Relaxed structures: HfZrAl

In HfZrAl, every Zr atom was replaced by Sc, Ti or Ta. Each began in the structure of HfZrAl, and the atoms and the lattice relaxed within its symmetry.

HfZrAl (P63/mmc), relaxed in BEEF-vdW (VASP):
{"group": "P6_3/mmc", "cell": {"a": 4.871, "c": 5.929}, "sites": [["Al", "2d", "1/3", "2/3", 0.75], ["Hf", "2c", "1/3", "2/3", 0.25], ["Zr", "2a", 0, 0, 0]]}

HfZrAl (P63/mmc), relaxed in TPSS (VASP):
{"group": "P6_3/mmc", "cell": {"a": 4.842, "c": 5.891}, "sites": [["Al", "2d", "1/3", "2/3", 0.75], ["Hf", "2c", "1/3", "2/3", 0.25], ["Zr", "2a", 0, 0, 0]]}

HfZrAl (P63/mmc), relaxed in vdW-DF (SIESTA):
{"group": "P6_3/mmc", "cell": {"a": 4.919, "c": 5.982}, "sites": [["Al", "2d", "1/3", "2/3", 0.75], ["Hf", "2c", "1/3", "2/3", 0.25], ["Zr", "2a", 0, 0, 0]]}

HfScAl (P63/mmc), relaxed in PBEsol (our DFT code):
{"group": "P6_3/mmc", "cell": {"a": 4.821, "c": 5.915}, "sites": [["Al", "2d", "1/3", "2/3", 0.75], ["Hf", "2c", "1/3", "2/3", 0.25], ["Sc", "2a", 0, 0, 0]]}

HfScAl (P63/mmc), relaxed in LDA (VASP):
{"group": "P6_3/mmc", "cell": {"a": 4.778, "c": 5.838}, "sites": [["Al", "2d", "1/3", "2/3", 0.75], ["Hf", "2c", "1/3", "2/3", 0.25], ["Sc", "2a", 0, 0, 0]]}

HfScAl (P63/mmc), relaxed in TPSS (VASP):
{"group": "P6_3/mmc", "cell": {"a": 4.842, "c": 5.948}, "sites": [["Al", "2d", "1/3", "2/3", 0.75], ["Hf", "2c", "1/3", "2/3", 0.25], ["Sc", "2a", 0, 0, 0]]}

HfScAl (P63/mmc), relaxed in HSE06 (our DFT code):
{"group": "P6_3/mmc", "cell": {"a": 4.853, "c": 6.026}, "sites": [["Al", "2d", "1/3", "2/3", 0.75], ["Hf", "2c", "1/3", "2/3", 0.25], ["Sc", "2a", 0, 0, 0]]}

HfTiAl (P63/mmc), relaxed in PBEsol (our DFT code):
{"group": "P6_3/mmc", "cell": {"a": 4.688, "c": 5.62}, "sites": [["Al", "2d", "1/3", "2/3", 0.75], ["Hf", "2c", "1/3", "2/3", 0.25], ["Ti", "2a", 0, 0, 0]]}

HfTiAl (P63/mmc), relaxed in LDA (VASP):
{"group": "P6_3/mmc", "cell": {"a": 4.648, "c": 5.556}, "sites": [["Al", "2d", "1/3", "2/3", 0.75], ["Hf", "2c", "1/3", "2/3", 0.25], ["Ti", "2a", 0, 0, 0]]}

HfTiAl (P63/mmc), relaxed in TPSS (VASP):
{"group": "P6_3/mmc", "cell": {"a": 4.703, "c": 5.653}, "sites": [["Al", "2d", "1/3", "2/3", 0.75], ["Hf", "2c", "1/3", "2/3", 0.25], ["Ti", "2a", 0, 0, 0]]}

HfTiAl (P63/mmc), relaxed in HSE06 (our DFT code):
{"group": "P6_3/mmc", "cell": {"a": 4.717, "c": 5.686}, "sites": [["Al", "2d", "1/3", "2/3", 0.75], ["Hf", "2c", "1/3", "2/3", 0.25], ["Ti", "2a", 0, 0, 0]]}

HfTaAl (P63/mmc), relaxed in PBEsol (our DFT code):
{"group": "P6_3/mmc", "cell": {"a": 4.724, "c": 5.546}, "sites": [["Al", "2d", "1/3", "2/3", 0.75], ["Hf", "2c", "1/3", "2/3", 0.25], ["Ta", "2a", 0, 0, 0]]}

HfTaAl (P63/mmc), relaxed in LDA (VASP):
{"group": "P6_3/mmc", "cell": {"a": 4.691, "c": 5.5}, "sites": [["Al", "2d", "1/3", "2/3", 0.75], ["Hf", "2c", "1/3", "2/3", 0.25], ["Ta", "2a", 0, 0, 0]]}

HfTaAl (P63/mmc), relaxed in BEEF-vdW (VASP):
{"group": "P6_3/mmc", "cell": {"a": 4.77, "c": 5.614}, "sites": [["Al", "2d", "1/3", "2/3", 0.75], ["Hf", "2c", "1/3", "2/3", 0.25], ["Ta", "2a", 0, 0, 0]]}

HfTaAl (P63/mmc), relaxed in TPSS (VASP):
{"group": "P6_3/mmc", "cell": {"a": 4.74, "c": 5.578}, "sites": [["Al", "2d", "1/3", "2/3", 0.75], ["Hf", "2c", "1/3", "2/3", 0.25], ["Ta", "2a", 0, 0, 0]]}

HfTaAl (P63/mmc), relaxed in HSE06 (our DFT code):
{"group": "P6_3/mmc", "cell": {"a": 4.748, "c": 5.61}, "sites": [["Al", "2d", "1/3", "2/3", 0.75], ["Hf", "2c", "1/3", "2/3", 0.25], ["Ta", "2a", 0, 0, 0]]}

HfTaAl (P63/mmc), relaxed in vdW-DF (SIESTA):
{"group": "P6_3/mmc", "cell": {"a": 4.811, "c": 5.658}, "sites": [["Al", "2d", "1/3", "2/3", 0.75], ["Hf", "2c", "1/3", "2/3", 0.25], ["Ta", "2a", 0, 0, 0]]}

HfTaAl (P63/mmc), held on the lattice of HfZrAl, relaxed in r2SCAN (our DFT code):
{"group": "P6_3/mmc", "cell": {"a": 4.857, "c": 5.918}, "sites": [["Al", "2d", "1/3", "2/3", 0.75], ["Hf", "2c", "1/3", "2/3", 0.25], ["Ta", "2a", 0, 0, 0]]}

HfTaAl (P63/mmc), held on the lattice of HfZrAl, relaxed in PBEsol (our DFT code):
{"group": "P6_3/mmc", "cell": {"a": 4.823, "c": 5.849}, "sites": [["Al", "2d", "1/3", "2/3", 0.75], ["Hf", "2c", "1/3", "2/3", 0.25], ["Ta", "2a", 0, 0, 0]]}

HfTaAl (P63/mmc), held on the lattice of HfZrAl, relaxed in LDA (VASP):
{"group": "P6_3/mmc", "cell": {"a": 4.787, "c": 5.79}, "sites": [["Al", "2d", "1/3", "2/3", 0.75], ["Hf", "2c", "1/3", "2/3", 0.25], ["Ta", "2a", 0, 0, 0]]}

HfTaAl (P63/mmc), held on the lattice of HfZrAl, relaxed in TPSS (VASP):
{"group": "P6_3/mmc", "cell": {"a": 4.842, "c": 5.891}, "sites": [["Al", "2d", "1/3", "2/3", 0.75], ["Hf", "2c", "1/3", "2/3", 0.25], ["Ta", "2a", 0, 0, 0]]}

HfTaAl (P63/mmc), held on the lattice of HfZrAl, relaxed in HSE06 (our DFT code):
{"group": "P6_3/mmc", "cell": {"a": 4.853, "c": 5.947}, "sites": [["Al", "2d", "1/3", "2/3", 0.75], ["Hf", "2c", "1/3", "2/3", 0.25], ["Ta", "2a", 0, 0, 0]]}
